Computed properties of TiVGe (I4/mmm)

The starting structure is a calculated one from the Open Quantum Materials Database.

The geometry is from r2SCAN (our DFT code, 500 eV cutoff) under symmetry constraints. Values from PBEsol (our DFT code) follow a separate relaxation.

Computing times, on virtual CPUs of a shared AMD EPYC server
Method | k-points | One run
r2SCAN (our DFT code) | 10×10×10 | 77 s on 1 CPU
PBEsol (our DFT code) | 10×10×10 | 28 s on 1 CPU
r2SCAN+SOC (our DFT code) | 10×10×10 | 1.8 min on 1 CPU
r2SCAN-L (VASP) | 10×10×10 | not given
HSE06 (our DFT code) | 8×8×8 | 68 s on 6 CPUs
HSE12+SOC (our DFT code) | 8×8×8 | 4.3 min on 16 CPUs
PBEsol+DMFT (w2dynamics) | 10×10×10 | not given
One run is the wall time to compute the 6-atom cell from scratch, at fixed geometry with those k-points, plus any analysis of its bands, orbitals and charges, which differs between methods. DMFT's k-points and times are for primitive cells, which can have fewer atoms, and one run covers its bands and all the iterations of its loop.

The plasma energy is the unscreened one, from the bands' slopes on the Fermi surface, which was sampled on a fine grid of its own, and not on the k-mesh. It is not the plasmon's energy, which is shifted by transitions between bands. Among metals that have been measured, Drude fits to optical data mostly come within 10% of such values for simple and noble metals. They are up to about 40% lower for transition metals and their compounds, and lower still for strongly correlated ones. The mean over directions is a root mean square. The product ρλ of resistivity and mean free path follows from the Fermi surface alone, which was sampled on a fine grid of its own, and not on the k-mesh. It assumes one mean free path λ for all electrons, and gives neither ρ nor λ by itself. The smaller it is, the less resistivity a thin film's or wire's surfaces add. As a guide to real films it is rough: among metals that have been measured, fits to resistivity against thickness match it for some, and are larger for most, at times tenfold. The mean over directions is a harmonic one.

{"space_group": "I4/mmm (No. 139)", "abc_angstrom": [3.593, 3.593, 13.914], "angles": [90, 90, 90], "sites": [["Ti", "4e", 0, 0, 0.1755], ["V", "4c", 0, 0.5, 0], ["Ge", "4e", 0, 0, 0.3647]]}

At 0 K, PBEsol finds an imaginary vibration in a supercell of 384 atoms, which may only come from too few k-points.

Method | Formation energy (eV/atom) | Volume per atom (Å³) | Drude plasma energy (mean over directions), in eV | Resistivity times mean free path, ρλ (mean over directions), in 10⁻¹⁶ Ω m²
r2SCAN | −0.638 | 14.97 | 3.82 | 14.0
PBEsol | −0.634 | 14.64 | 3.78 | 13.9

It has no band gap in r2SCAN, and the states at the Fermi level are mainly V d and Ti d. It has none in HSE06 or HSE12+SOC either. Dynamical mean-field theory (PBEsol+DMFT in w2dynamics; U = 3.7 eV and J = 0.57 eV on Ti d; U = 4.9 eV and J = 0.64 eV on V d) describes the paramagnet at 600 K. Such results depend on U and J. The paramagnet is a Fermi liquid. It has a mass enhancement of 1.2 and no large unscreened d moment.